Relaxed structures: LaYAl2O6

In LaYAl2O6, one Al atom in 8 was replaced by Mg, Si or Hg. All runs used one cell of 40 atoms, in which the atoms and the lattice relaxed.

Mg substituting for Al in LaYAl2O6 (R32), 1 in 8, relaxed in PBEsol (VASP):
{"group": "R3", "cell": {"a": 10.679, "c": 12.916}, "sites": [["Al", "3a", 0, 0, 0.2497], ["Al", "9b", 0.0002, 0.5006, 0.2503], ["Al", "9b", 0.0009, 0.5006, 0.7507], ["La", "3a", 0, 0, 0.5045], ["La", "9b", 0.1683, 0.3369, 0.8316], ["Mg", "3a", 0, 0, 0.7462], ["O", "9b", 0.0059, 0.7909, 0.9962], ["O", "9b", 0.01, 0.7287, 0.4889], ["O", "9b", 0.0397, 0.8652, 0.6622], ["O", "9b", 0.0492, 0.3777, 0.6728], ["O", "9b", 0.0666, 0.171, 0.1716], ["O", "9b", 0.1123, 0.4404, 0.1713], ["O", "9b", 0.167, 0.1109, 0.3338], ["O", "9b", 0.1705, 0.0524, 0.8386], ["Y", "3a", 0, 0, 0.9805], ["Y", "9b", 0.0077, 0.5034, 0.005]]}

Hg substituting for Al in LaYAl2O6 (R32), 1 in 8, spin-polarized, relaxed in PBEsol (VASP):
{"group": "R3", "cell": {"a": 10.754, "c": 13.163}, "sites": [["Al", "3a", 0, 0, 0.2488], ["Al", "9b", 0.0011, 0.4997, 0.2494], ["Al", "9b", 0.1665, 0.833, 0.0838], ["Hg", "3a", 0, 0, 0.7416], ["La", "3a", 0, 0, 0.502], ["La", "9b", 0.1661, 0.8224, 0.8295], ["O", "9b", 0.0113, 0.7927, 0.9935], ["O", "9b", 0.0216, 0.7372, 0.4788], ["O", "9b", 0.0261, 0.8427, 0.6551], ["O", "9b", 0.0518, 0.372, 0.6819], ["O", "9b", 0.0771, 0.1724, 0.1732], ["O", "9b", 0.1175, 0.4365, 0.1799], ["O", "9b", 0.1666, 0.0949, 0.3332], ["O", "9b", 0.1697, 0.0373, 0.8522], ["Y", "3a", 0, 0, 0.9808], ["Y", "9b", 0.0237, 0.5059, 0.9984]]}
